Relaxed structures: CoNi2CuAl4

One point defect at a time was put into CoNi2CuAl4: Al-on-Ni antisite; Cu vacancy. The perfect cell has 32 atoms. Its lattice was held, and the atoms relaxed.

CoNi2CuAl4 (R-3m), relaxed in r2SCAN:
{"group": "R-3m", "cell": {"a": 4.059, "c": 19.97}, "sites": [["Al", "6c", 0, 0, 0.123], ["Al", "6c", 0, 0, 0.3729], ["Co", "3a", 0, 0, 0], ["Cu", "3b", 0, 0, 0.5], ["Ni", "6c", 0, 0, 0.2514]]}

CoNi2CuAl4 (R-3m), relaxed in PBEsol:
{"group": "R-3m", "cell": {"a": 4.057, "c": 19.96}, "sites": [["Al", "6c", 0, 0, 0.1229], ["Al", "6c", 0, 0, 0.3728], ["Co", "3a", 0, 0, 0], ["Cu", "3b", 0, 0, 0.5], ["Ni", "6c", 0, 0, 0.2511]]}

CoNi2CuAl4 (R-3m), relaxed in r2SCAN+rVV10:
{"group": "R-3m", "cell": {"a": 4.05, "c": 19.928}, "sites": [["Al", "6c", 0, 0, 0.123], ["Al", "6c", 0, 0, 0.373], ["Co", "3a", 0, 0, 0], ["Cu", "3b", 0, 0, 0.5], ["Ni", "6c", 0, 0, 0.2514]]}

A neutral Al-on-Ni antisite in CoNi2CuAl4 (R-3m), 32-atom cell, relaxed in r2SCAN (doubtful: the result may have an error that comes from the set-up or the analysis):
{"group": "R3m", "cell": {"a": 8.118, "c": 19.97}, "sites": [["Al", "3a", 0, 0, 0.1239], ["Al", "3a", 0, 0, 0.3717], ["Al", "3a", 0, 0, 0.6201], ["Al", "3a", 0, 0, 0.7454], ["Al", "3a", 0, 0, 0.88], ["Al", "9b", 0.0021, 0.5011, 0.878], ["Al", "9b", 0.0111, 0.5056, 0.1247], ["Al", "9b", 0.1685, 0.3369, 0.9608], ["Al", "9b", 0.1738, 0.3475, 0.7046], ["Co", "3a", 0, 0, 0.9994], ["Co", "9b", 0.1715, 0.3429, 0.3355], ["Cu", "3a", 0, 0, 0.499], ["Cu", "9b", 0.0024, 0.5012, 0.4995], ["Ni", "3a", 0, 0, 0.2503], ["Ni", "9b", 0.0007, 0.5003, 0.7497], ["Ni", "9b", 0.1674, 0.3349, 0.584]]}

A neutral Al-on-Ni antisite in CoNi2CuAl4 (R-3m), 32-atom cell, relaxed in PBEsol (doubtful: the result may have an error that comes from the set-up or the analysis):
{"group": "R3m", "cell": {"a": 8.115, "c": 19.96}, "sites": [["Al", "3a", 0, 0, 0.1237], ["Al", "3a", 0, 0, 0.3715], ["Al", "3a", 0, 0, 0.6197], ["Al", "3a", 0, 0, 0.7449], ["Al", "3a", 0, 0, 0.8799], ["Al", "9b", 0.0021, 0.5011, 0.8782], ["Al", "9b", 0.011, 0.5055, 0.1246], ["Al", "9b", 0.1685, 0.337, 0.961], ["Al", "9b", 0.174, 0.3481, 0.7045], ["Co", "3a", 0, 0, 0.9993], ["Co", "9b", 0.1718, 0.3436, 0.3357], ["Cu", "3a", 0, 0, 0.4987], ["Cu", "9b", 0.0019, 0.501, 0.4997], ["Ni", "3a", 0, 0, 0.25], ["Ni", "9b", 0.0005, 0.5003, 0.7501], ["Ni", "9b", 0.1676, 0.3351, 0.5836]]}

A neutral Al-on-Ni antisite in CoNi2CuAl4 (R-3m), 32-atom cell, relaxed in r2SCAN+rVV10 (doubtful: the result may have an error that comes from the set-up or the analysis):
{"group": "R3m", "cell": {"a": 8.101, "c": 19.928}, "sites": [["Al", "3a", 0, 0, 0.1201], ["Al", "3a", 0, 0, 0.2546], ["Al", "3a", 0, 0, 0.3799], ["Al", "3a", 0, 0, 0.6283], ["Al", "3a", 0, 0, 0.8761], ["Al", "9b", 0.0036, 0.5018, 0.3726], ["Al", "9b", 0.0141, 0.507, 0.6286], ["Al", "9b", 0.1677, 0.3355, 0.4554], ["Al", "9b", 0.1722, 0.3444, 0.2086], ["Co", "3a", 0, 0, 0.0006], ["Co", "9b", 0.0094, 0.5047, 0.9978], ["Cu", "3a", 0, 0, 0.501], ["Cu", "9b", 0.1678, 0.3357, 0.8338], ["Ni", "3a", 0, 0, 0.7497], ["Ni", "9b", 0.0015, 0.5008, 0.7493], ["Ni", "9b", 0.167, 0.334, 0.5837]]}

A neutral Cu vacancy in CoNi2CuAl4 (R-3m), 32-atom cell, relaxed in r2SCAN:
{"group": "R-3m", "cell": {"a": 8.118, "c": 19.97}, "sites": [["Al", "6c", 0, 0, 0.1249], ["Al", "6c", 0, 0, 0.3763], ["Al", "18h", 0.0017, 0.5009, 0.8732], ["Al", "18h", 0.0107, 0.5054, 0.6245], ["Co", "3b", 0, 0, 0.5], ["Co", "9d", 0, 0.5, 0.5], ["Cu", "9e", 0, 0.5, 0], ["Ni", "6c", 0, 0, 0.2488], ["Ni", "18h", 0.0028, 0.5014, 0.2479]]}

A neutral Cu vacancy in CoNi2CuAl4 (R-3m), 32-atom cell, relaxed in PBEsol:
{"group": "R-3m", "cell": {"a": 8.115, "c": 19.96}, "sites": [["Al", "6c", 0, 0, 0.1251], ["Al", "6c", 0, 0, 0.3764], ["Al", "18h", 0.002, 0.501, 0.8732], ["Al", "18h", 0.0114, 0.5057, 0.6245], ["Co", "3b", 0, 0, 0.5], ["Co", "9d", 0, 0.5, 0.5], ["Cu", "9e", 0, 0.5, 0], ["Ni", "6c", 0, 0, 0.2493], ["Ni", "18h", 0.0031, 0.5016, 0.2481]]}

A neutral Cu vacancy in CoNi2CuAl4 (R-3m), 32-atom cell, relaxed in r2SCAN+rVV10:
{"group": "R-3m", "cell": {"a": 8.101, "c": 19.928}, "sites": [["Al", "6c", 0, 0, 0.1237], ["Al", "6c", 0, 0, 0.3752], ["Al", "18h", 0.0018, 0.5009, 0.3733], ["Al", "18h", 0.0109, 0.5054, 0.1246], ["Co", "3a", 0, 0, 0], ["Co", "9e", 0, 0.5, 0], ["Cu", "9d", 0, 0.5, 0.5], ["Ni", "6c", 0, 0, 0.2512], ["Ni", "18h", 0.003, 0.5015, 0.7479]]}
